Relaxed structures: CuMoO4

In CuMoO4, every Cu atom was replaced by Mg, Mn or Hg. Each began in the structure of CuMoO4, and the atoms and the lattice relaxed within its symmetry.

CuMoO4 (C2/c), spin-polarized, relaxed in rVV10:
{"group": "C2/c", "cell": {"a": 6.561, "b": 12.666, "c": 4.77, "beta": 132.72}, "sites": [["Cu", "4e", 0, 0.3819, 0.25], ["Mo", "4e", 0, 0.16, 0.75], ["O", "8f", 0.1984, 0.078, 0.7035], ["O", "8f", 0.2054, 0.2985, 0.7341]]}

MgMoO4 (C2/c), unstable to distortion according to a learned potential, relaxed in rVV10:
{"group": "C2/c", "cell": {"a": 6.376, "b": 12.196, "c": 4.885, "beta": 130.3}, "sites": [["Mg", "4e", 0, 0.0915, 0.75], ["Mo", "4e", 0, 0.4, 0.25], ["O", "8f", 0.2164, 0.3173, 0.2304], ["O", "8f", 0.2455, 0.4582, 0.7205]]}

HgMoO4 (started in I41/a), relaxed in r2SCAN+rVV10:
{"group": "C2/c", "cell": {"a": 7.381, "b": 11.246, "c": 5.219, "beta": 134.99}, "sites": [["Hg", "4e", 0, 0.125, 0.25], ["Mo", "4e", 0, 0.3749, 0.75], ["O", "8f", 0.1549, 0.2878, 0.144], ["O", "8f", 0.2392, 0.4621, 0.8343]]}

MnMoO4 (C2/c), held on the lattice of CuMoO4, spin-polarized, relaxed in rVV10:
{"group": "C2/c", "cell": {"a": 6.561, "b": 12.666, "c": 4.77, "beta": 132.72}, "sites": [["Mn", "4e", 0, 0.3782, 0.25], ["Mo", "4e", 0, 0.1566, 0.75], ["O", "8f", 0.2128, 0.0699, 0.7429], ["O", "8f", 0.225, 0.2953, 0.7415]]}

MnMoO4 (C2/c), held on the lattice of CuMoO4, spin-polarized, relaxed in r2SCAN+rVV10:
{"group": "C2/c", "cell": {"a": 6.476, "b": 12.369, "c": 4.727, "beta": 132.81}, "sites": [["Mn", "4e", 0, 0.3714, 0.25], ["Mo", "4e", 0, 0.1513, 0.75], ["O", "8f", 0.2269, 0.0647, 0.7725], ["O", "8f", 0.2479, 0.2083, 0.24]]}
